Relaxed structures from a DFT study of 3C-SiC (F-43m) with Ge on 3.12% of the C sites (1.5×10²¹ cm⁻³); periodic array of neutral dopants, at the undoped r2SCAN lattice

They can include metastable forms, forms that only their symmetry keeps from distorting, and reference structures, such as a clean host or a free molecule. Many lattices were held, and may come from another functional.

A doped cell (31 C, 1 Ge and 32 Si atoms), relaxed in r2SCAN on the undoped crystal's lattice:
64
Lattice="8.7134 0 0 0 8.7134 0 0 0 8.7134" pbc="T T T"
Si 4.367 0 0.004
Si 2.184 2.183 0.004
Si 6.513 2.202 0.003
Si 0.001 4.347 0.004
Si 4.386 4.329 0.003
Si 6.531 6.53 0.004
Si 8.561 0.153 0.157
Si 2.338 6.377 0.157
C 1.092 1.139 1.143
C 5.447 1.093 1.096
C 3.276 3.263 1.096
C 7.622 3.267 1.096
C 1.093 5.391 1.143
C 5.451 5.438 1.096
C 3.323 7.621 1.143
C 7.575 7.622 1.143
Si 2.184 0 2.187
Si 6.513 -0.001 2.205
Si 0.002 2.202 2.205
Si 4.361 2.177 2.181
Si 2.183 4.329 2.205
Si 6.537 4.353 2.181
Si 0.001 6.53 2.187
Si 4.385 6.531 2.206
C 3.276 1.092 3.268
C 7.622 1.092 3.271
C 1.092 3.265 3.269
C 5.449 3.265 3.269
C 3.276 5.438 3.271
C 7.622 5.439 3.267
C 1.093 7.622 3.269
C 5.449 7.622 3.269
Si 4.385 -0.001 4.333
Si 2.183 2.201 4.333
Si 0.002 4.329 4.333
Si 6.513 6.531 4.333
Si 0.001 0 4.351
Si 6.537 2.177 4.357
Si 4.361 4.353 4.357
Si 2.184 6.53 4.351
C 1.093 1.139 5.395
C 5.45 1.092 5.442
C 3.276 3.267 5.442
C 7.622 3.264 5.442
C 1.092 5.391 5.395
C 5.447 5.439 5.442
C 3.323 7.622 5.395
C 7.575 7.622 5.395
Si 2.337 0.153 6.381
Si 8.561 6.377 6.381
Si 6.531 0 6.534
Si 0.001 2.184 6.534
Si 4.385 2.202 6.535
Si 2.184 4.347 6.534
Si 6.513 4.33 6.535
Si 4.367 6.53 6.534
C 3.323 1.139 7.626
C 7.575 1.139 7.626
C 1.093 3.265 7.626
C 5.449 3.265 7.626
C 3.323 5.391 7.626
C 7.575 5.391 7.626
Ge 1.092 7.622 7.626
C 5.449 7.622 7.626
